Relaxed structures: TiRh2Al

Films of TiRh2Al with (100) faces were cut to different thicknesses. Each has the bulk's composition, and bare surfaces. Indices refer to the conventional cell of the ordered crystal (I4/mmm). On the cubic axes of the simpler crystal in which Al and Ti aren't told apart, (100) is of the type {110}. The in-plane lattice was held at the bulk's, and all atoms relaxed.

TiRh2Al (I4/mmm), relaxed in r2SCAN+rVV10:
{"group": "I4/mmm", "cell": {"a": 4.123, "c": 6.55}, "sites": [["Al", "2b", 0, 0, 0.5], ["Rh", "4d", 0, 0.5, 0.25], ["Ti", "2a", 0, 0, 0]]}

The (100) surface of TiRh2Al (I4/mmm), 4.1 Å film, relaxed in r2SCAN:
8
Lattice="6.5688 0 0 0 4.1328 0 0 0 15.0536" pbc="T T F"
Al 0 2.066 6.407
Rh 1.56 0 6.573
Rh 5.009 0 6.573
Ti 3.284 2.066 6.586
Ti 0 0 8.468
Rh 1.724 2.066 8.481
Rh 4.845 2.066 8.481
Al 3.284 0 8.647

The (100) surface of TiRh2Al (I4/mmm), 4.1 Å film, relaxed in PBEsol:
8
Lattice="6.5652 0 0 0 4.1073 0 0 0 15.0536" pbc="T T F"
Al 0 2.054 6.401
Rh 1.567 0 6.58
Rh 4.998 0 6.58
Ti 3.283 2.054 6.588
Ti 0 0 8.466
Rh 1.716 2.054 8.473
Rh 4.85 2.054 8.473
Al 3.283 0 8.652

The (100) surface of TiRh2Al (I4/mmm), 4.1 Å film, relaxed in r2SCAN+rVV10:
8
Lattice="6.5499 0 0 0 4.1232 0 0 0 15.0536" pbc="T T F"
Al 0 2.062 6.401
Rh 1.56 0 6.573
Rh 4.99 0 6.573
Ti 3.275 2.062 6.58
Ti 0 0 8.473
Rh 1.715 2.062 8.48
Rh 4.835 2.062 8.48
Al 3.275 0 8.653

The (100) surface of TiRh2Al (I4/mmm), 6.2 Å film, relaxed in r2SCAN:
12
Lattice="6.5688 0 0 0 4.1328 0 0 0 17.1073" pbc="T T F"
Al 0 2.066 6.372
Ti 3.284 2.066 6.456
Rh 1.611 0 6.585
Rh 4.958 0 6.585
Ti 0 0 8.554
Al 3.284 0 8.554
Rh 1.696 2.066 8.554
Rh 4.873 2.066 8.554
Rh 1.611 0 10.522
Rh 4.958 0 10.522
Al 0 2.066 10.735
Ti 3.284 2.066 10.651

The (100) surface of TiRh2Al (I4/mmm), 6.2 Å film, relaxed in PBEsol:
12
Lattice="6.5652 0 0 0 4.1073 0 0 0 17.1073" pbc="T T F"
Al 0 2.054 6.378
Ti 3.283 2.054 6.471
Rh 1.612 0 6.598
Rh 4.954 0 6.598
Ti 0 0 8.554
Al 3.283 0 8.554
Rh 1.695 2.054 8.554
Rh 4.87 2.054 8.554
Rh 1.612 0 10.51
Rh 4.954 0 10.51
Ti 3.283 2.054 10.636
Al 0 2.054 10.729

The (100) surface of TiRh2Al (I4/mmm), 6.2 Å film, relaxed in r2SCAN+rVV10:
12
Lattice="6.5499 0 0 0 4.1232 0 0 0 17.1073" pbc="T T F"
Al 0 2.062 6.365
Ti 3.275 2.062 6.454
Rh 1.607 0 6.586
Rh 4.943 0 6.586
Ti 0 0 8.554
Al 3.275 0 8.554
Rh 1.687 2.062 8.554
Rh 4.863 2.062 8.554
Rh 1.607 0 10.521
Rh 4.943 0 10.521
Al 0 2.062 10.742
Ti 3.275 2.062 10.653

The (100) surface of TiRh2Al (I4/mmm), 8.2 Å film, relaxed in r2SCAN:
16
Lattice="6.5688 0 0 0 4.1328 0 0 0 19.1609" pbc="T T F"
Al 0 2.066 6.334
Ti 3.284 2.066 6.458
Rh 1.608 0 6.58
Rh 4.961 0 6.58
Ti 0 0 8.503
Al 3.284 0 8.519
Rh 1.658 2.066 8.549
Rh 4.911 2.066 8.549
Rh 1.627 0 10.612
Rh 4.942 0 10.612
Al 0 2.066 10.642
Ti 3.284 2.066 10.658
Rh 1.677 2.066 12.581
Rh 4.892 2.066 12.581
Ti 0 0 12.703
Al 3.284 0 12.827

The (100) surface of TiRh2Al (I4/mmm), 8.2 Å film, relaxed in PBEsol:
16
Lattice="6.5652 0 0 0 4.1073 0 0 0 19.1609" pbc="T T F"
Al 0 2.054 6.351
Ti 3.283 2.054 6.478
Rh 1.61 0 6.601
Rh 4.955 0 6.601
Ti 0 0 8.513
Al 3.283 0 8.532
Rh 1.655 2.054 8.554
Rh 4.911 2.054 8.554
Rh 1.628 0 10.607
Rh 4.937 0 10.607
Al 0 2.054 10.629
Ti 3.283 2.054 10.648
Rh 1.672 2.054 12.56
Rh 4.893 2.054 12.56
Ti 0 0 12.683
Al 3.283 0 12.81

The (100) surface of TiRh2Al (I4/mmm), 8.2 Å film, relaxed in r2SCAN+rVV10:
16
Lattice="6.5499 0 0 0 4.1232 0 0 0 19.1609" pbc="T T F"
Al 0 2.062 6.332
Ti 3.275 2.062 6.455
Rh 1.605 0 6.583
Rh 4.945 0 6.583
Ti 0 0 8.506
Al 3.275 0 8.521
Rh 1.652 2.062 8.55
Rh 4.898 2.062 8.55
Rh 1.623 0 10.611
Rh 4.926 0 10.611
Al 0 2.062 10.64
Ti 3.275 2.062 10.654
Rh 1.67 2.062 12.578
Rh 4.88 2.062 12.578
Ti 0 0 12.706
Al 3.275 0 12.829
